Relaxed structures from a DFT study of Al on Zr's site in ZrO2 (Pca21)

They can include metastable forms and reference structures, such as a clean host or a free molecule. Learned potentials proposed many of the starting structures, and made any amorphous part.

A periodic cell (AlO64Zr31, charge -1), relaxed in r2SCAN:
96
Lattice="10.5722 0 0 5.2861 -10.1442 0 5.2861 0 -10.1948" pbc="T T T"
Zr 13.356 -6.259 -10.181
Zr 18.713 -6.334 -10.176
Zr 10.731 -3.88 -10.193
Zr 8.036 -1.171 -10.182
Al 10.894 -8.83 -10.036
O 20.04 -9.872 -9.073
O 14.653 -9.96 -8.921
O 17.314 -5.261 -8.912
O 12.029 -5.229 -8.895
O 9.39 -4.885 -8.894
O 14.664 -4.865 -8.896
O 12.021 -0.17 -8.92
O 6.741 -0.122 -8.91
O 11.298 -7.919 -8.398
O 16.585 -7.944 -8.38
O 13.948 -7.25 -8.366
O 11.312 -2.855 -8.39
O 6.031 -2.845 -8.404
O 8.651 -2.193 -8.385
O 13.947 -2.138 -8.355
O 8.645 -7.234 -8.326
Zr 18.378 -8.957 -7.686
Zr 10.422 -1.177 -7.661
Zr 5.151 -1.121 -7.725
Zr 13.067 -8.939 -7.641
Zr 10.44 -6.251 -7.626
Zr 15.719 -6.248 -7.645
Zr 7.779 -3.892 -7.642
Zr 13.076 -3.857 -7.634
O 14.447 -9.96 -6.386
O 9.168 -9.949 -6.422
O 6.498 -5.252 -6.355
O 11.798 -5.237 -6.351
O 6.512 -0.181 -6.377
O 11.813 -0.194 -6.372
O 9.139 -4.888 -6.345
O 14.435 -4.882 -6.349
O 9.873 -2.198 -5.861
O 7.238 -7.96 -5.846
O 12.509 -7.942 -5.823
O 9.877 -7.261 -5.801
O 15.155 -7.274 -5.836
O 7.222 -2.884 -5.828
O 12.51 -2.874 -5.816
O 4.586 -2.182 -5.842
Zr 10.735 -8.97 -5.101
Zr 16.033 -8.972 -5.117
Zr 8.084 -6.268 -5.083
Zr 13.395 -6.255 -5.082
Zr 5.443 -3.874 -5.083
Zr 10.73 -3.873 -5.072
Zr 8.106 -1.19 -5.106
Zr 13.4 -1.176 -5.114
O 14.66 -9.962 -3.861
O 9.354 -9.967 -3.837
O 6.727 -5.256 -3.803
O 12.012 -5.264 -3.814
O 9.371 -4.915 -3.808
O 14.664 -4.915 -3.789
O 6.716 -0.202 -3.825
O 12.008 -0.203 -3.789
O 11.257 -7.961 -3.283
O 5.991 -7.943 -3.321
O 13.918 -7.277 -3.265
O 5.995 -2.877 -3.272
O 11.28 -2.891 -3.26
O 3.353 -2.222 -3.307
O 8.657 -2.239 -3.339
O 8.611 -7.276 -3.245
Zr 13.039 -8.979 -2.554
Zr 7.774 -3.888 -2.553
Zr 5.096 -1.192 -2.554
Zr 7.695 -8.953 -2.494
Zr 5.124 -6.321 -2.486
Zr 10.405 -6.272 -2.542
Zr 13.053 -3.904 -2.545
Zr 10.402 -1.152 -2.505
O 8.946 -0.011 -1.42
O 9.062 -9.993 -1.273
O 11.783 -5.27 -1.266
O 9.127 -4.905 -1.26
O 6.392 -0.173 -1.264
O 6.485 -5.26 -1.249
O 3.85 -4.952 -1.242
O 1.051 -0.056 -1.191
O 1.919 -2.854 -0.763
O 12.484 -7.967 -0.729
O 7.178 -7.941 -0.669
O 4.598 -7.426 -0.676
O 9.839 -7.277 -0.729
O 7.204 -2.874 -0.747
O 4.54 -2.22 -0.742
O 9.848 -2.245 -0.726
Zr 10.708 -8.957 0.001
Zr 10.744 -3.903 -0.006
Zr 8.085 -1.18 -0.015

A periodic cell (AlO64Zr31, charge +1), relaxed in r2SCAN:
96
Lattice="10.5722 0 0 5.2861 -10.1442 0 5.2861 0 -10.1948" pbc="T T T"
Zr 13.396 -6.126 -10.156
Zr 10.716 -3.892 -10.188
Zr 15.999 -3.842 -10.185
Zr 18.518 -6.206 -10.096
Al 10.911 -9.179 -9.852
O 20.036 -9.941 -9.028
O 14.669 -9.95 -8.929
O 11.984 -5.245 -8.888
O 17.258 -5.209 -8.869
O 9.34 -4.878 -8.898
O 14.624 -4.858 -8.897
O 6.75 -0.167 -8.886
O 12.024 -0.143 -8.917
O 8.697 -7.28 -8.461
O 11.298 -8 -8.379
O 16.609 -7.874 -8.447
O 13.93 -7.252 -8.401
O 6.004 -2.854 -8.364
O 11.287 -2.859 -8.404
O 8.642 -2.174 -8.38
O 13.918 -2.157 -8.344
Zr 18.379 -8.949 -7.687
Zr 10.419 -1.177 -7.654
Zr 13.074 -8.927 -7.613
Zr 10.427 -6.283 -7.644
Zr 15.681 -6.248 -7.614
Zr 13.033 -3.85 -7.611
Zr 7.786 -3.848 -7.601
Zr 5.126 -1.175 -7.649
O 9.144 -9.955 -6.404
O 14.445 -9.964 -6.38
O 9.127 -4.909 -6.35
O 6.505 -0.18 -6.357
O 11.801 -0.191 -6.372
O 11.769 -5.253 -6.337
O 6.481 -5.244 -6.347
O 14.408 -4.883 -6.345
O 7.21 -7.936 -5.921
O 15.123 -7.277 -5.85
O 9.85 -2.214 -5.86
O 12.504 -7.943 -5.804
O 9.846 -7.286 -5.849
O 7.208 -2.871 -5.809
O 12.483 -2.875 -5.813
O 4.56 -2.181 -5.824
Zr 10.727 -8.967 -5.101
Zr 16.023 -8.968 -5.133
Zr 8.077 -6.28 -5.103
Zr 13.367 -6.248 -5.064
Zr 5.432 -3.868 -5.096
Zr 10.714 -3.878 -5.059
Zr 8.101 -1.172 -5.096
Zr 13.372 -1.184 -5.113
O 14.652 -9.949 -3.852
O 9.326 -9.96 -3.83
O 12.005 -5.265 -3.778
O 6.708 -5.248 -3.812
O 9.347 -4.914 -3.804
O 14.652 -4.88 -3.797
O 6.697 -0.2 -3.815
O 11.985 -0.207 -3.796
O 6.058 -7.919 -3.408
O 11.273 -7.94 -3.288
O 8.626 -7.297 -3.289
O 5.991 -2.873 -3.276
O 3.337 -2.212 -3.287
O 8.663 -2.206 -3.311
O 13.995 -7.282 -3.238
O 11.282 -2.891 -3.23
Zr 7.723 -9.002 -2.587
Zr 13.049 -8.972 -2.567
Zr 5.203 -6.253 -2.624
Zr 7.764 -3.85 -2.553
Zr 5.1 -1.188 -2.559
Zr 10.378 -6.271 -2.55
Zr 13.046 -3.898 -2.523
Zr 10.392 -1.134 -2.497
O 14.275 -10.081 -1.372
O 9.061 -9.96 -1.269
O 6.497 -5.236 -1.264
O 9.135 -4.85 -1.252
O 6.403 -0.157 -1.258
O 11.723 -5.262 -1.225
O 3.86 -5.144 -1.235
O 1.126 -0.09 -1.155
O 6.968 -7.796 -0.783
O 5.452 -7.689 -0.778
O 9.711 -7.312 -0.759
O 4.524 -2.252 -0.773
O 12.569 -7.921 -0.744
O 1.941 -2.905 -0.713
O 7.2 -2.865 -0.738
O 9.855 -2.19 -0.711
Zr 10.719 -8.943 -0.003
Zr 2.785 -1.185 0
Zr 8.071 -1.167 -0.013

A periodic cell (AlO64Zr31, atomic moments summing to 0.9 μB), relaxed in r2SCAN:
96
Lattice="10.5722 0 0 5.2861 -10.1442 0 5.2861 0 -10.1948" pbc="T T T"
Zr 16.006 -8.959 -10.188
Zr 13.373 -6.221 -10.172
Zr 8.05 -1.179 -10.186
Zr 18.644 -6.256 -10.13
Al 10.937 -8.972 -9.965
O 20.048 -9.892 -9.066
O 14.668 -9.957 -8.924
O 12.025 -5.231 -8.894
O 17.308 -5.24 -8.9
O 9.39 -4.889 -8.902
O 14.661 -4.872 -8.899
O 12.032 -0.16 -8.923
O 6.748 -0.115 -8.917
O 11.283 -7.945 -8.378
O 16.594 -7.926 -8.397
O 13.94 -7.252 -8.374
O 11.31 -2.852 -8.403
O 6.029 -2.841 -8.403
O 8.651 -2.184 -8.385
O 13.944 -2.147 -8.361
O 8.649 -7.226 -8.339
Zr 18.384 -8.948 -7.687
Zr 10.43 -1.175 -7.659
Zr 5.145 -1.132 -7.713
Zr 13.073 -8.932 -7.631
Zr 10.442 -6.263 -7.619
Zr 15.708 -6.255 -7.633
Zr 7.787 -3.873 -7.628
Zr 13.068 -3.853 -7.628
O 14.451 -9.958 -6.386
O 9.166 -9.945 -6.418
O 6.494 -5.246 -6.357
O 14.428 -4.88 -6.35
O 6.514 -0.182 -6.379
O 11.815 -0.19 -6.375
O 11.792 -5.24 -6.344
O 9.138 -4.889 -6.348
O 7.231 -7.953 -5.86
O 9.866 -2.201 -5.866
O 12.509 -7.946 -5.811
O 9.872 -7.261 -5.796
O 15.146 -7.271 -5.835
O 7.217 -2.877 -5.828
O 12.502 -2.868 -5.822
O 4.578 -2.177 -5.848
Zr 10.733 -8.971 -5.098
Zr 16.032 -8.97 -5.127
Zr 8.085 -6.272 -5.09
Zr 13.382 -6.251 -5.081
Zr 5.439 -3.863 -5.098
Zr 10.727 -3.872 -5.068
Zr 8.106 -1.182 -5.109
Zr 13.392 -1.174 -5.115
O 14.653 -9.953 -3.86
O 9.339 -9.958 -3.829
O 6.713 -5.256 -3.809
O 12.006 -5.266 -3.8
O 9.36 -4.913 -3.808
O 14.655 -4.896 -3.803
O 6.705 -0.207 -3.83
O 11.999 -0.199 -3.792
O 11.265 -7.958 -3.275
O 6.005 -7.936 -3.336
O 5.992 -2.875 -3.276
O 11.282 -2.891 -3.255
O 3.35 -2.219 -3.306
O 8.66 -2.235 -3.342
O 8.606 -7.277 -3.243
O 13.945 -7.271 -3.249
Zr 13.043 -8.986 -2.574
Zr 5.153 -6.274 -2.578
Zr 7.771 -3.876 -2.558
Zr 5.094 -1.188 -2.554
Zr 7.696 -8.966 -2.515
Zr 10.395 -6.275 -2.545
Zr 13.048 -3.901 -2.539
Zr 10.396 -1.149 -2.506
O 8.952 -0.001 -1.416
O 9.051 -9.975 -1.262
O 6.475 -5.279 -1.25
O 11.769 -5.273 -1.25
O 9.125 -4.893 -1.26
O 6.393 -0.157 -1.266
O 3.86 -5.013 -1.246
O 1.066 -0.073 -1.187
O 1.929 -2.871 -0.752
O 7.204 -2.876 -0.753
O 4.539 -2.225 -0.753
O 7.089 -7.914 -0.652
O 12.58 -7.946 -0.723
O 4.694 -7.569 -0.686
O 9.82 -7.294 -0.731
O 9.851 -2.234 -0.729
Zr 5.449 -3.878 -0.002
Zr 10.733 -3.886 -0.005
Zr 8.088 -1.177 -0.018

A periodic cell (AlO128Zr63, charge -1), relaxed in r2SCAN:
192
Lattice="0 10.1442 10.1948 0 10.1442 -10.1948 -10.5722 10.1442 0" pbc="T T T"
O -1.115 10.421 -9.08
O -3.853 15.015 -8.927
O -6.505 15.403 -8.915
O -7.234 18.109 -8.367
O -1.949 13.058 -8.319
Zr -0.154 9.032 -7.737
Zr -2.783 11.329 -7.688
Zr -5.449 14.03 -7.649
Zr -8.1 16.407 -7.639
O -1.411 10.338 -6.428
O -4.076 15.024 -6.373
O -6.725 15.394 -6.364
O -9.355 20.102 -6.381
O -0.705 7.961 -5.84
O -3.345 12.322 -5.829
O -5.997 13.022 -5.811
O -0.702 13.027 -5.811
O -8.643 17.396 -5.814
O -3.368 17.407 -5.845
O -6.005 18.092 -5.83
O -8.647 22.488 -5.828
Zr -2.467 8.959 -5.132
Zr -5.124 11.316 -5.103
Zr -7.784 14.026 -5.084
Zr -2.485 14.022 -5.106
Zr -10.432 16.407 -5.085
Zr -5.129 16.395 -5.105
Zr -7.779 19.1 -5.11
Zr -10.41 21.467 -5.114
O -1.21 5.232 -3.791
O -3.858 9.944 -3.827
O -6.501 10.327 -3.811
O -1.226 10.324 -3.849
O -9.147 15.025 -3.804
O -3.861 15.026 -3.824
O -6.505 15.394 -3.818
O -1.216 15.381 -3.815
O -9.157 20.097 -3.826
O -3.873 20.086 -3.826
O -6.518 20.471 -3.82
O -9.153 25.17 -3.812
O -1.938 7.934 -3.297
O -4.585 12.331 -3.278
O -1.943 13.014 -3.274
O -9.872 17.405 -3.269
O -4.593 17.401 -3.282
O -7.239 18.087 -3.284
O -1.93 18.057 -3.336
O -9.88 22.469 -3.276
O -7.243 23.17 -3.276
O -7.247 13.022 -3.243
Zr -0.178 8.953 -2.565
Zr -2.82 11.32 -2.565
Zr -5.464 14.023 -2.552
Zr -0.172 14.025 -2.552
Zr -8.102 16.388 -2.552
Zr -2.806 16.406 -2.561
Zr -5.47 19.096 -2.555
Zr -8.106 21.471 -2.556
Zr -0.17 3.811 -2.483
Zr -2.798 6.232 -2.542
Zr -5.463 8.946 -2.549
Zr -8.157 11.338 -2.484
O -1.625 20.29 -1.42
O -4.094 9.96 -1.274
O -6.761 10.307 -1.262
O -1.446 10.318 -1.287
O -9.37 15.021 -1.252
O -4.087 15.018 -1.269
O -6.726 15.393 -1.267
O -1.445 15.388 -1.27
O -9.385 20.098 -1.272
O -4.172 20.113 -1.266
O -6.765 20.466 -1.266
O -9.367 25.18 -1.264
O -1.432 5.186 -1.243
O -3.374 17.411 -0.751
O -8.662 27.591 -0.757
O -0.686 2.703 -0.673
O -3.353 7.255 -0.734
O -0.729 7.929 -0.747
O -6.006 7.95 -0.717
O -8.679 12.336 -0.653
O -3.36 12.331 -0.731
O -6.013 13.007 -0.728
O -0.721 13.021 -0.724
O -8.653 17.402 -0.729
O -6.023 18.082 -0.73
O -0.734 18.056 -0.728
O -8.655 22.485 -0.73
O -3.383 22.462 -0.727
O -6.019 23.17 -0.737
Zr -2.439 3.806 0.013
Zr -5.125 6.247 -0.014
Zr -7.813 8.982 0.014
Zr -2.493 8.952 -0.012
Zr -5.133 11.326 -0.001
Zr -7.783 14.023 0.01
Zr -2.495 14.029 -0.005
Zr -10.417 16.393 0.005
Zr -5.13 16.398 -0.013
Zr -7.786 19.093 -0.003
Zr -2.495 19.12 -0.021
Zr -10.421 21.473 -0.009
Zr -5.158 21.475 -0.005
Zr -7.779 24.183 -0.005
Zr -10.421 26.55 -0.004
Al -10.248 11.453 0.162
O -1.196 5.249 1.291
O -9.13 10.026 1.273
O -3.859 9.955 1.274
O -6.494 10.336 1.284
O -1.224 10.327 1.261
O -9.134 15.044 1.293
O -3.851 15.045 1.28
O -6.492 15.412 1.287
O -1.22 15.419 1.288
O -9.152 20.107 1.28
O -3.852 20.116 1.27
O -6.507 20.467 1.282
O -9.147 25.181 1.289
O -4.58 7.256 1.815
O -1.932 7.941 1.801
O -4.576 12.345 1.812
O -9.861 12.353 1.792
O -7.213 13.043 1.838
O -1.937 13.029 1.819
O -9.856 17.419 1.814
O -4.565 17.422 1.811
O -7.219 18.099 1.828
O -1.927 18.148 1.835
O -9.868 22.482 1.819
O -4.58 22.48 1.823
O -7.218 23.161 1.811
O -9.849 27.586 1.797
Zr -2.803 6.237 2.533
Zr -5.449 8.952 2.54
Zr -0.17 8.961 2.536
Zr -8.083 11.343 2.544
Zr -2.811 11.33 2.541
Zr -5.441 14.045 2.549
Zr -0.166 14.035 2.549
Zr -2.796 16.425 2.547
Zr -5.443 19.108 2.547
Zr -8.094 21.474 2.545
Zr -0.143 3.88 2.554
Zr -8.09 16.41 2.557
O -1.439 5.26 3.838
O -4.078 9.962 3.818
O -6.715 10.33 3.828
O -1.432 10.326 3.803
O -9.361 15.043 3.841
O -4.069 15.04 3.827
O -6.713 15.408 3.832
O -1.436 15.404 3.839
O -9.357 20.096 3.836
O -4.058 20.098 3.814
O -6.711 20.478 3.828
O -9.374 25.179 3.836
O -0.715 7.948 4.337
O -3.36 12.336 4.368
O -6.002 13.027 4.369
O -0.719 13.014 4.358
O -8.638 17.413 4.385
O -3.358 17.411 4.367
O -5.995 18.102 4.372
O -8.64 22.482 4.355
Zr -2.48 8.951 5.087
Zr -5.135 11.325 5.091
Zr -7.772 14.04 5.097
Zr -2.477 14.027 5.106
Zr -10.426 16.419 5.115
Zr -5.125 16.404 5.1
Zr -7.769 19.119 5.11
Zr -10.417 21.464 5.087
O -1.214 10.328 6.334
O -3.859 15.03 6.372
O -6.506 15.4 6.374
O -9.145 20.094 6.417
O -4.611 12.338 6.905
O -1.947 13.013 6.929
O -9.876 17.411 6.928
O -4.577 17.394 6.929
O -7.217 18.086 6.91
O -9.864 22.487 6.879
Zr -2.829 11.31 7.64
Zr -5.455 14.033 7.641
Zr -8.111 16.409 7.638
Zr -0.179 9.008 7.695
O -4.08 15.019 8.916
O -6.73 15.406 8.926
O -9.519 20.242 9.006

A periodic cell (AlO128Zr63, charge +1), relaxed in r2SCAN:
192
Lattice="0 10.1442 10.1948 0 10.1442 -10.1948 -10.5722 10.1442 0" pbc="T T T"
O -1.096 10.337 -9.029
O -3.886 15.069 -8.882
O -6.503 15.401 -8.907
O -9.106 20.108 -8.885
O -1.877 13.009 -8.44
O -7.214 18.09 -8.386
Zr -0.145 8.947 -7.655
Zr -2.764 11.332 -7.676
Zr -5.46 14.031 -7.631
Zr -8.086 16.395 -7.646
O -1.417 10.322 -6.41
O -4.078 15.035 -6.359
O -6.724 15.387 -6.356
O -9.344 20.098 -6.358
O -3.353 12.336 -5.867
O -0.716 13.001 -5.852
O -0.707 7.956 -5.825
O -5.997 13.015 -5.828
O -8.637 17.405 -5.825
O -3.354 17.408 -5.813
O -5.999 18.089 -5.827
O -8.637 22.49 -5.817
Zr -2.479 8.958 -5.115
Zr -5.115 11.319 -5.114
Zr -7.773 14.004 -5.101
Zr -2.488 14.025 -5.106
Zr -10.408 16.411 -5.115
Zr -5.132 16.398 -5.089
Zr -7.765 19.106 -5.102
Zr -10.406 21.462 -5.107
O -1.187 5.265 -3.8
O -3.864 9.95 -3.827
O -6.512 10.332 -3.824
O -1.223 10.318 -3.841
O -9.14 15.031 -3.822
O -3.862 15.02 -3.815
O -6.507 15.385 -3.811
O -1.217 15.378 -3.82
O -9.147 20.095 -3.817
O -3.855 20.087 -3.825
O -6.498 20.48 -3.817
O -9.145 25.168 -3.815
O -1.937 7.929 -3.288
O -4.578 12.334 -3.293
O -7.225 13.001 -3.277
O -1.936 13.003 -3.293
O -9.851 17.407 -3.283
O -4.584 17.4 -3.266
O -7.218 18.104 -3.274
O -1.913 18.07 -3.312
O -9.868 22.47 -3.282
O -7.216 23.17 -3.272
Zr -0.069 3.887 -2.63
Zr -5.449 8.95 -2.567
Zr -0.17 8.952 -2.568
Zr -8.118 11.286 -2.584
Zr -2.814 11.323 -2.556
Zr -5.461 14.019 -2.557
Zr -0.166 14.018 -2.552
Zr -8.086 16.424 -2.554
Zr -2.8 16.4 -2.564
Zr -8.093 21.469 -2.556
Zr -2.779 6.233 -2.517
Zr -5.444 19.114 -2.55
O -1.549 20.339 -1.376
O -4.093 9.952 -1.271
O -6.761 10.343 -1.268
O -1.443 10.302 -1.282
O -9.341 15.05 -1.274
O -4.086 15.007 -1.259
O -6.688 15.436 -1.266
O -1.439 15.386 -1.271
O -9.374 20.088 -1.27
O -4.119 20.138 -1.267
O -6.734 20.478 -1.269
O -9.363 25.167 -1.27
O -1.406 4.993 -1.241
O -0.744 7.872 -0.78
O -8.895 12.496 -0.774
O -10.4 12.595 -0.773
O -6.151 12.97 -0.752
O -3.332 7.225 -0.706
O -5.99 7.975 -0.732
O -3.405 12.349 -0.746
O -0.734 13.003 -0.739
O -8.635 17.403 -0.715
O -3.351 17.411 -0.75
O -5.994 18.108 -0.719
O -0.709 18.061 -0.719
O -8.638 22.479 -0.731
O -3.215 22.494 -0.731
O -5.964 23.174 -0.732
O -8.644 27.567 -0.745
Zr -5.158 6.285 0.005
Zr -7.778 8.958 -0.004
Zr -2.492 8.954 -0.008
Zr -5.139 11.323 -0.001
Zr -2.491 14.029 -0.003
Zr -7.724 14.16 0.034
Zr -10.413 16.386 0.011
Zr -5.093 16.424 -0.014
Zr -7.763 19.102 -0.004
Zr -2.469 19.113 -0.018
Zr -10.41 21.469 -0.012
Zr -5.111 21.482 -0.003
Zr -7.765 24.174 -0.009
Zr -10.412 26.528 -0.006
Zr -2.613 3.936 0.099
Al -10.22 11.1 0.34
O -1.225 5.254 1.288
O -3.858 9.966 1.268
O -6.496 10.337 1.286
O -1.214 10.319 1.257
O -9.149 15.031 1.296
O -3.855 15.04 1.29
O -6.502 15.429 1.278
O -1.214 15.402 1.283
O -9.135 20.102 1.275
O -3.815 20.131 1.278
O -6.466 20.477 1.27
O -9.135 25.162 1.279
O -4.57 7.282 1.824
O -1.926 7.957 1.807
O -9.841 12.276 1.813
O -4.577 12.349 1.806
O -7.216 13.048 1.805
O -1.931 13.019 1.814
O -9.859 17.409 1.805
O -4.556 17.421 1.813
O -7.218 18.112 1.845
O -1.922 18.12 1.844
O -9.86 22.472 1.814
O -4.517 22.536 1.775
O -7.198 23.154 1.806
O -9.851 27.543 1.82
Zr -0.135 3.849 2.543
Zr -0.155 8.964 2.533
Zr -2.802 11.328 2.538
Zr -0.156 14.026 2.543
Zr -5.429 19.106 2.543
Zr -8.078 21.466 2.531
Zr -2.79 6.288 2.582
Zr -5.446 8.964 2.551
Zr -8.058 11.358 2.58
Zr -5.433 14.04 2.559
Zr -8.094 16.423 2.574
Zr -2.79 16.408 2.551
O -1.43 5.237 3.831
O -4.061 9.964 3.821
O -6.7 10.327 3.84
O -1.415 10.327 3.801
O -9.358 15.031 3.836
O -4.06 15.027 3.846
O -6.703 15.407 3.828
O -1.427 15.398 3.84
O -9.339 20.081 3.831
O -4.054 20.102 3.816
O -6.697 20.472 3.82
O -9.359 25.17 3.83
O -0.713 7.932 4.33
O -8.627 22.47 4.323
O -3.34 12.338 4.374
O -5.998 13.015 4.356
O -0.706 13.022 4.364
O -8.636 17.401 4.383
O -3.351 17.407 4.369
O -5.982 18.097 4.379
Zr -2.459 8.96 5.094
Zr -5.114 11.326 5.099
Zr -7.762 14.045 5.1
Zr -2.465 14.023 5.114
Zr -10.422 16.401 5.112
Zr -5.108 16.401 5.108
Zr -7.752 19.097 5.085
Zr -10.405 21.462 5.061
O -1.19 10.323 6.341
O -3.827 15.029 6.403
O -6.491 15.4 6.375
O -9.136 20.077 6.404
O -9.792 22.501 6.802
O -4.557 12.35 6.91
O -9.867 17.407 6.928
O -4.552 17.393 6.943
O -7.203 18.089 6.911
O -1.845 13.005 6.952
Zr -2.78 11.308 7.624
Zr -5.445 14.032 7.641
Zr -8.107 16.403 7.636
Zr -0.162 8.991 7.702
O -6.729 15.41 8.93
O -4.105 15.045 8.954
O -9.426 20.207 9.038

A periodic cell (AlO128Zr63, atomic moments summing to 0.9 μB), relaxed in r2SCAN:
192
Lattice="0 10.1442 10.1948 0 10.1442 -10.1948 -10.5722 10.1442 0" pbc="T T T"
O -1.091 10.386 -9.068
O -3.852 15.037 -8.912
O -6.496 15.401 -8.907
O -7.225 18.104 -8.369
O -1.938 13.061 -8.331
Zr -0.149 9.007 -7.71
Zr -2.771 11.336 -7.679
Zr -5.452 14.028 -7.634
Zr -8.091 16.402 -7.64
O -1.409 10.338 -6.422
O -4.077 15.031 -6.366
O -6.724 15.391 -6.356
O -9.345 20.098 -6.373
O -0.706 7.966 -5.839
O -3.349 12.327 -5.835
O -6 13.022 -5.809
O -0.702 13.025 -5.805
O -8.638 17.4 -5.816
O -3.366 17.412 -5.835
O -6.002 18.091 -5.825
O -8.637 22.488 -5.811
Zr -2.471 8.964 -5.127
Zr -5.12 11.316 -5.102
Zr -7.782 14.018 -5.087
Zr -2.486 14.023 -5.101
Zr -10.422 16.423 -5.105
Zr -5.13 16.396 -5.093
Zr -7.772 19.103 -5.103
Zr -10.405 21.466 -5.108
O -1.206 5.254 -3.805
O -3.863 9.947 -3.826
O -6.509 10.335 -3.808
O -1.224 10.324 -3.846
O -9.159 15.022 -3.807
O -3.862 15.027 -3.817
O -6.51 15.39 -3.813
O -1.216 15.381 -3.812
O -9.153 20.095 -3.821
O -3.865 20.084 -3.824
O -6.509 20.473 -3.812
O -9.149 25.169 -3.809
O -1.938 7.935 -3.296
O -4.587 12.333 -3.278
O -1.943 13.013 -3.271
O -9.866 17.404 -3.274
O -4.59 17.401 -3.275
O -7.23 18.091 -3.276
O -1.923 18.059 -3.332
O -9.874 22.466 -3.268
O -7.228 23.172 -3.266
O -7.251 13.022 -3.239
Zr -0.14 3.869 -2.584
Zr -5.461 8.954 -2.556
Zr -0.176 8.953 -2.566
Zr -2.819 11.324 -2.56
Zr -8.096 16.403 -2.553
Zr -2.804 16.407 -2.557
Zr -8.098 21.469 -2.551
Zr -2.794 6.244 -2.532
Zr -8.159 11.329 -2.498
Zr -5.466 14.021 -2.55
Zr -0.17 14.021 -2.55
Zr -5.456 19.104 -2.547
O -1.602 20.292 -1.413
O -4.095 9.957 -1.27
O -6.764 10.325 -1.255
O -1.444 10.313 -1.285
O -9.38 15.008 -1.257
O -4.092 15.014 -1.262
O -6.726 15.4 -1.264
O -1.444 15.384 -1.267
O -9.381 20.092 -1.268
O -4.148 20.136 -1.267
O -6.752 20.468 -1.261
O -9.363 25.173 -1.264
O -1.424 5.12 -1.249
O -0.734 7.907 -0.76
O -0.574 2.551 -0.686
O -3.345 7.245 -0.72
O -6 7.961 -0.721
O -3.373 12.336 -0.731
O -6.056 12.993 -0.73
O -0.721 13.015 -0.722
O -8.646 17.394 -0.726
O -3.369 17.415 -0.75
O -0.726 18.049 -0.729
O -6.013 18.089 -0.726
O -8.639 22.482 -0.723
O -3.257 22.475 -0.714
O -5.975 23.173 -0.727
O -8.649 27.577 -0.749
O -8.765 12.359 -0.635
Zr -5.139 6.267 -0.004
Zr -7.795 8.967 0.012
Zr -2.488 8.955 -0.009
Zr -5.134 11.322 0.005
Zr -7.775 14.049 0.019
Zr -2.494 14.029 -0.001
Zr -10.412 16.394 0.008
Zr -5.121 16.403 -0.01
Zr -7.776 19.094 -0.002
Zr -2.48 19.115 -0.017
Zr -10.413 21.471 -0.007
Zr -5.134 21.474 0.004
Zr -7.768 24.179 -0.002
Zr -10.415 26.541 -0.005
Zr -2.51 3.889 0.066
Al -10.188 11.299 0.239
O -1.2 5.248 1.289
O -9.116 10.026 1.279
O -3.853 9.958 1.276
O -6.49 10.334 1.294
O -1.216 10.324 1.261
O -9.138 15.039 1.297
O -3.85 15.045 1.286
O -6.495 15.41 1.284
O -1.213 15.414 1.288
O -9.139 20.107 1.283
O -3.832 20.123 1.274
O -6.483 20.471 1.277
O -9.138 25.174 1.287
O -4.576 7.264 1.821
O -1.927 7.947 1.806
O -9.864 12.327 1.828
O -4.575 12.348 1.814
O -7.213 13.043 1.835
O -1.933 13.028 1.824
O -9.853 17.418 1.807
O -4.56 17.423 1.811
O -7.213 18.103 1.832
O -1.921 18.139 1.839
O -9.864 22.478 1.824
O -4.555 22.501 1.807
O -7.208 23.159 1.814
O -9.842 27.578 1.802
Zr -5.443 8.958 2.55
Zr -0.159 8.963 2.536
Zr -2.805 11.329 2.543
Zr -2.793 16.421 2.549
Zr -8.087 21.473 2.545
Zr -0.139 3.869 2.567
Zr -2.795 6.266 2.563
Zr -8.067 11.351 2.571
Zr -5.436 14.046 2.555
Zr -0.16 14.032 2.551
Zr -8.088 16.414 2.564
Zr -5.435 19.106 2.551
O -1.436 5.258 3.841
O -4.069 9.966 3.822
O -6.705 10.33 3.84
O -1.421 10.33 3.804
O -9.356 15.041 3.845
O -4.064 15.037 3.837
O -6.706 15.41 3.834
O -1.431 15.406 3.837
O -9.349 20.094 3.839
O -4.053 20.101 3.816
O -6.704 20.478 3.828
O -9.367 25.181 3.835
O -0.714 7.944 4.334
O -8.637 22.48 4.349
O -3.35 12.336 4.377
O -5.997 13.024 4.37
O -0.712 13.024 4.371
O -8.637 17.413 4.384
O -3.355 17.413 4.369
O -5.99 18.104 4.378
Zr -2.471 8.955 5.09
Zr -5.127 11.325 5.099
Zr -7.765 14.044 5.105
Zr -2.479 14.031 5.101
Zr -10.423 16.415 5.119
Zr -5.119 16.408 5.104
Zr -7.764 19.116 5.107
Zr -10.412 21.466 5.081
O -1.209 10.331 6.336
O -3.847 15.033 6.389
O -6.5 15.402 6.378
O -9.144 20.098 6.418
O -4.585 12.341 6.918
O -1.912 13.021 6.939
O -9.87 17.408 6.928
O -4.571 17.396 6.94
O -7.213 18.089 6.913
O -9.849 22.496 6.867
Zr -2.802 11.306 7.626
Zr -5.448 14.034 7.643
Zr -8.109 16.405 7.639
Zr -0.174 8.997 7.695
O -4.084 15.028 8.939
O -6.725 15.406 8.931
O -9.483 20.203 9.018
